Relaxed structures: Ga3AlPAs3

A uniaxial stress strained Ga3AlPAs3 along [100]. Positive strain is tensile. Indices refer to the conventional cell of the ordered crystal (Pmm2). The atoms and the rest of the lattice relaxed, so that the only stress is the imposed one.

Ga3AlPAs3 (Pmm2), relaxed in HSE06 (VASP):
{"group": "Pmm2", "cell": {"a": 3.975, "b": 7.95, "c": 5.62}, "sites": [["Al", "1d", 0.5, 0.5, 0.4867], ["As", "1a", 0, 0, 0.2504], ["As", "2h", 0.5, 0.2543, 0.7496], ["Ga", "1c", 0.5, 0, 0.5048], ["Ga", "2g", 0, 0.2562, 0.0042], ["P", "1b", 0, 0.5, 0.2505]]}

Ga3AlPAs3 (Pmm2), relaxed in PBEsol (VASP):
{"group": "Pmm2", "cell": {"a": 3.972, "b": 7.942, "c": 5.598}, "sites": [["Al", "1d", 0.5, 0.5, 0.4858], ["As", "1a", 0, 0, 0.2509], ["As", "2h", 0.5, 0.2539, 0.75], ["Ga", "1c", 0.5, 0, 0.5052], ["Ga", "2g", 0, 0.2561, 0.0044], ["P", "1b", 0, 0.5, 0.2492]]}

Ga3AlPAs3 (Pmm2), relaxed in PBEsol+D3(BJ) (GPAW):
{"group": "Pmm2", "cell": {"a": 3.954, "b": 7.91, "c": 5.571}, "sites": [["Al", "1d", 0.5, 0.5, 0.4859], ["As", "1a", 0, 0, 0.2503], ["As", "2h", 0.5, 0.2548, 0.7492], ["Ga", "1c", 0.5, 0, 0.5052], ["Ga", "2g", 0, 0.256, 0.0041], ["P", "1b", 0, 0.5, 0.2518]]}

Ga3AlPAs3 (Pmm2), relaxed in SCAN (GPAW):
{"group": "Pmm2", "cell": {"a": 3.976, "b": 7.958, "c": 5.612}, "sites": [["Al", "1d", 0.5, 0.5, 0.4867], ["As", "1a", 0, 0, 0.2507], ["As", "2h", 0.5, 0.2543, 0.7493], ["Ga", "1c", 0.5, 0, 0.505], ["Ga", "2g", 0, 0.2555, 0.0038], ["P", "1b", 0, 0.5, 0.2514]]}

Ga3AlPAs3 (Pmm2), -3% uniaxial strain along [100], relaxed in HSE06 (VASP):
{"group": "Pmm2", "cell": {"a": 3.856, "b": 7.956, "c": 5.691}, "sites": [["Al", "1d", 0.5, 0.5, 0.4889], ["As", "1a", 0, 0, 0.2484], ["As", "2h", 0.5, 0.2542, 0.7475], ["Ga", "1c", 0.5, 0, 0.507], ["Ga", "2g", 0, 0.2561, 0.0063], ["P", "1b", 0, 0.5, 0.2479]]}

Ga3AlPAs3 (Pmm2), -3% uniaxial strain along [100], relaxed in PBEsol (VASP):
{"group": "Pmm2", "cell": {"a": 3.853, "b": 7.948, "c": 5.674}, "sites": [["Al", "1d", 0.5, 0.5, 0.4882], ["As", "1a", 0, 0, 0.2488], ["As", "2h", 0.5, 0.2538, 0.7479], ["Ga", "1c", 0.5, 0, 0.5075], ["Ga", "2g", 0, 0.2559, 0.0066], ["P", "1b", 0, 0.5, 0.2465]]}

Ga3AlPAs3 (Pmm2), -3% uniaxial strain along [100], relaxed in r2SCAN (VASP):
{"group": "Pmm2", "cell": {"a": 3.853, "b": 7.952, "c": 5.68}, "sites": [["Al", "1d", 0.5, 0.5, 0.4889], ["As", "1a", 0, 0, 0.2485], ["As", "2h", 0.5, 0.254, 0.7476], ["Ga", "1c", 0.5, 0, 0.507], ["Ga", "2g", 0, 0.2562, 0.0063], ["P", "1b", 0, 0.5, 0.2479]]}

Ga3AlPAs3 (Pmm2), -3% uniaxial strain along [100], relaxed in PBEsol+D3(BJ) (GPAW):
{"group": "Pmm2", "cell": {"a": 3.835, "b": 7.917, "c": 5.652}, "sites": [["Al", "1d", 0.5, 0.5, 0.4885], ["As", "1a", 0, 0, 0.2481], ["As", "2h", 0.5, 0.2548, 0.7469], ["Ga", "1c", 0.5, 0, 0.5078], ["Ga", "2g", 0, 0.2558, 0.0065], ["P", "1b", 0, 0.5, 0.2488]]}

Ga3AlPAs3 (Pmm2), -3% uniaxial strain along [100], relaxed in SCAN (GPAW):
{"group": "Pmm2", "cell": {"a": 3.857, "b": 7.965, "c": 5.685}, "sites": [["Al", "1d", 0.5, 0.5, 0.4888], ["As", "1a", 0, 0, 0.2487], ["As", "2h", 0.5, 0.2542, 0.7473], ["Ga", "1c", 0.5, 0, 0.5073], ["Ga", "2g", 0, 0.2553, 0.006], ["P", "1b", 0, 0.5, 0.2487]]}

Ga3AlPAs3 (Pmm2), -1.5% uniaxial strain along [100], relaxed in HSE06 (VASP):
{"group": "Pmm2", "cell": {"a": 3.915, "b": 7.954, "c": 5.658}, "sites": [["Al", "1d", 0.5, 0.5, 0.4878], ["As", "1a", 0, 0, 0.2494], ["As", "2h", 0.5, 0.2543, 0.7486], ["Ga", "1c", 0.5, 0, 0.5059], ["Ga", "2g", 0, 0.2561, 0.0053], ["P", "1b", 0, 0.5, 0.2492]]}

Ga3AlPAs3 (Pmm2), -1.5% uniaxial strain along [100], relaxed in PBEsol (VASP):
{"group": "Pmm2", "cell": {"a": 3.912, "b": 7.945, "c": 5.637}, "sites": [["Al", "1d", 0.5, 0.5, 0.487], ["As", "1a", 0, 0, 0.2499], ["As", "2h", 0.5, 0.2539, 0.749], ["Ga", "1c", 0.5, 0, 0.5063], ["Ga", "2g", 0, 0.256, 0.0055], ["P", "1b", 0, 0.5, 0.2478]]}

Ga3AlPAs3 (Pmm2), -1.5% uniaxial strain along [100], relaxed in r2SCAN (VASP):
{"group": "Pmm2", "cell": {"a": 3.913, "b": 7.949, "c": 5.645}, "sites": [["Al", "1d", 0.5, 0.5, 0.4877], ["As", "1a", 0, 0, 0.2496], ["As", "2h", 0.5, 0.2541, 0.7486], ["Ga", "1c", 0.5, 0, 0.506], ["Ga", "2g", 0, 0.2561, 0.0053], ["P", "1b", 0, 0.5, 0.249]]}

Ga3AlPAs3 (Pmm2), -1.5% uniaxial strain along [100], relaxed in PBEsol+D3(BJ) (GPAW):
{"group": "Pmm2", "cell": {"a": 3.894, "b": 7.913, "c": 5.612}, "sites": [["Al", "1d", 0.5, 0.5, 0.4872], ["As", "1a", 0, 0, 0.2492], ["As", "2h", 0.5, 0.2548, 0.7481], ["Ga", "1c", 0.5, 0, 0.5065], ["Ga", "2g", 0, 0.2559, 0.0053], ["P", "1b", 0, 0.5, 0.2503]]}

Ga3AlPAs3 (Pmm2), -1.5% uniaxial strain along [100], relaxed in SCAN (GPAW):
{"group": "Pmm2", "cell": {"a": 3.917, "b": 7.961, "c": 5.65}, "sites": [["Al", "1d", 0.5, 0.5, 0.4877], ["As", "1a", 0, 0, 0.2497], ["As", "2h", 0.5, 0.2542, 0.7483], ["Ga", "1c", 0.5, 0, 0.5061], ["Ga", "2g", 0, 0.2554, 0.0049], ["P", "1b", 0, 0.5, 0.2501]]}

Ga3AlPAs3 (Pmm2), +1.5% uniaxial strain along [100], relaxed in HSE06 (VASP):
{"group": "Pmm2", "cell": {"a": 4.035, "b": 7.948, "c": 5.584}, "sites": [["Al", "1d", 0.5, 0.5, 0.4857], ["As", "1a", 0, 0, 0.2514], ["As", "2h", 0.5, 0.2543, 0.7505], ["Ga", "1c", 0.5, 0, 0.5037], ["Ga", "2g", 0, 0.2563, 0.0032], ["P", "1b", 0, 0.5, 0.2518]]}

Ga3AlPAs3 (Pmm2), +1.5% uniaxial strain along [100], relaxed in PBEsol (VASP):
{"group": "Pmm2", "cell": {"a": 4.032, "b": 7.94, "c": 5.559}, "sites": [["Al", "1d", 0.5, 0.5, 0.4846], ["As", "1a", 0, 0, 0.252], ["As", "2h", 0.5, 0.2539, 0.751], ["Ga", "1c", 0.5, 0, 0.504], ["Ga", "2g", 0, 0.2562, 0.0034], ["P", "1b", 0, 0.5, 0.2506]]}

Ga3AlPAs3 (Pmm2), +1.5% uniaxial strain along [100], relaxed in r2SCAN (VASP):
{"group": "Pmm2", "cell": {"a": 4.032, "b": 7.946, "c": 5.57}, "sites": [["Al", "1d", 0.5, 0.5, 0.4855], ["As", "1a", 0, 0, 0.2516], ["As", "2h", 0.5, 0.2541, 0.7506], ["Ga", "1c", 0.5, 0, 0.5038], ["Ga", "2g", 0, 0.2561, 0.0032], ["P", "1b", 0, 0.5, 0.2515]]}

Ga3AlPAs3 (Pmm2), +1.5% uniaxial strain along [100], relaxed in PBEsol+D3(BJ) (GPAW):
{"group": "Pmm2", "cell": {"a": 4.013, "b": 7.907, "c": 5.529}, "sites": [["Al", "1d", 0.5, 0.5, 0.4847], ["As", "1a", 0, 0, 0.2514], ["As", "2h", 0.5, 0.2548, 0.7503], ["Ga", "1c", 0.5, 0, 0.504], ["Ga", "2g", 0, 0.2561, 0.003], ["P", "1b", 0, 0.5, 0.2533]]}

Ga3AlPAs3 (Pmm2), +1.5% uniaxial strain along [100], relaxed in SCAN (GPAW):
{"group": "Pmm2", "cell": {"a": 4.036, "b": 7.956, "c": 5.573}, "sites": [["Al", "1d", 0.5, 0.5, 0.4856], ["As", "1a", 0, 0, 0.2517], ["As", "2h", 0.5, 0.2543, 0.7503], ["Ga", "1c", 0.5, 0, 0.5038], ["Ga", "2g", 0, 0.2555, 0.0028], ["P", "1b", 0, 0.5, 0.2527]]}

Ga3AlPAs3 (Pmm2), +3% uniaxial strain along [100], relaxed in HSE06 (VASP):
{"group": "Pmm2", "cell": {"a": 4.094, "b": 7.948, "c": 5.548}, "sites": [["Al", "1d", 0.5, 0.5, 0.4846], ["As", "1a", 0, 0, 0.2523], ["As", "2h", 0.5, 0.2543, 0.7515], ["Ga", "1c", 0.5, 0, 0.5027], ["Ga", "2g", 0, 0.2564, 0.0023], ["P", "1b", 0, 0.5, 0.2529]]}

Ga3AlPAs3 (Pmm2), +3% uniaxial strain along [100], relaxed in PBEsol (VASP):
{"group": "Pmm2", "cell": {"a": 4.091, "b": 7.94, "c": 5.518}, "sites": [["Al", "1d", 0.5, 0.5, 0.4834], ["As", "1a", 0, 0, 0.253], ["As", "2h", 0.5, 0.254, 0.752], ["Ga", "1c", 0.5, 0, 0.503], ["Ga", "2g", 0, 0.2562, 0.0024], ["P", "1b", 0, 0.5, 0.2519]]}

Ga3AlPAs3 (Pmm2), +3% uniaxial strain along [100], relaxed in r2SCAN (VASP):
{"group": "Pmm2", "cell": {"a": 4.091, "b": 7.945, "c": 5.532}, "sites": [["Al", "1d", 0.5, 0.5, 0.4845], ["As", "1a", 0, 0, 0.2525], ["As", "2h", 0.5, 0.2541, 0.7515], ["Ga", "1c", 0.5, 0, 0.5027], ["Ga", "2g", 0, 0.2563, 0.0022], ["P", "1b", 0, 0.5, 0.2528]]}

Ga3AlPAs3 (Pmm2), +3% uniaxial strain along [100], relaxed in PBEsol+D3(BJ) (GPAW):
{"group": "Pmm2", "cell": {"a": 4.072, "b": 7.906, "c": 5.485}, "sites": [["Al", "1d", 0.5, 0.5, 0.4833], ["As", "1a", 0, 0, 0.2526], ["As", "2h", 0.5, 0.2549, 0.7514], ["Ga", "1c", 0.5, 0, 0.5028], ["Ga", "2g", 0, 0.2562, 0.0019], ["P", "1b", 0, 0.5, 0.2547]]}

Ga3AlPAs3 (Pmm2), +3% uniaxial strain along [100], relaxed in SCAN (GPAW):
{"group": "Pmm2", "cell": {"a": 4.096, "b": 7.953, "c": 5.535}, "sites": [["Al", "1d", 0.5, 0.5, 0.4843], ["As", "1a", 0, 0, 0.2527], ["As", "2h", 0.5, 0.2543, 0.7513], ["Ga", "1c", 0.5, 0, 0.5028], ["Ga", "2g", 0, 0.2556, 0.0018], ["P", "1b", 0, 0.5, 0.2538]]}

Ga3AlPAs3 (Pmm2), +3% uniaxial strain along [100], other dimensions held, relaxed in HSE06 (VASP):
{"group": "Pmm2", "cell": {"a": 4.094, "b": 7.95, "c": 5.62}, "sites": [["Al", "1d", 0.5, 0.5, 0.4849], ["As", "1a", 0, 0, 0.2523], ["As", "2h", 0.5, 0.2544, 0.7514], ["Ga", "1c", 0.5, 0, 0.5028], ["Ga", "2g", 0, 0.2563, 0.0024], ["P", "1b", 0, 0.5, 0.2525]]}

Ga3AlPAs3 (Pmm2), +3% uniaxial strain along [100], other dimensions held, relaxed in PBEsol (VASP):
{"group": "Pmm2", "cell": {"a": 4.091, "b": 7.942, "c": 5.598}, "sites": [["Al", "1d", 0.5, 0.5, 0.4837], ["As", "1a", 0, 0, 0.2529], ["As", "2h", 0.5, 0.254, 0.7519], ["Ga", "1c", 0.5, 0, 0.5031], ["Ga", "2g", 0, 0.2562, 0.0025], ["P", "1b", 0, 0.5, 0.2514]]}

Ga3AlPAs3 (Pmm2), +3% uniaxial strain along [100], other dimensions held, relaxed in r2SCAN (VASP):
{"group": "Pmm2", "cell": {"a": 4.091, "b": 7.947, "c": 5.608}, "sites": [["Al", "1d", 0.5, 0.5, 0.4848], ["As", "1a", 0, 0, 0.2525], ["As", "2h", 0.5, 0.2542, 0.7514], ["Ga", "1c", 0.5, 0, 0.5029], ["Ga", "2g", 0, 0.2563, 0.0024], ["P", "1b", 0, 0.5, 0.2524]]}

Ga3AlPAs3 (Pmm2), +3% uniaxial strain along [100], other dimensions held, relaxed in PBEsol+D3(BJ) (GPAW):
{"group": "Pmm2", "cell": {"a": 4.072, "b": 7.91, "c": 5.571}, "sites": [["Al", "1d", 0.5, 0.5, 0.4837], ["As", "1a", 0, 0, 0.2525], ["As", "2h", 0.5, 0.2549, 0.7514], ["Ga", "1c", 0.5, 0, 0.5029], ["Ga", "2g", 0, 0.2561, 0.002], ["P", "1b", 0, 0.5, 0.2541]]}

Ga3AlPAs3 (Pmm2), +3% uniaxial strain along [100], other dimensions held, relaxed in SCAN (GPAW):
{"group": "Pmm2", "cell": {"a": 4.096, "b": 7.958, "c": 5.612}, "sites": [["Al", "1d", 0.5, 0.5, 0.4848], ["As", "1a", 0, 0, 0.2526], ["As", "2h", 0.5, 0.2543, 0.7511], ["Ga", "1c", 0.5, 0, 0.503], ["Ga", "2g", 0, 0.2556, 0.0019], ["P", "1b", 0, 0.5, 0.2535]]}
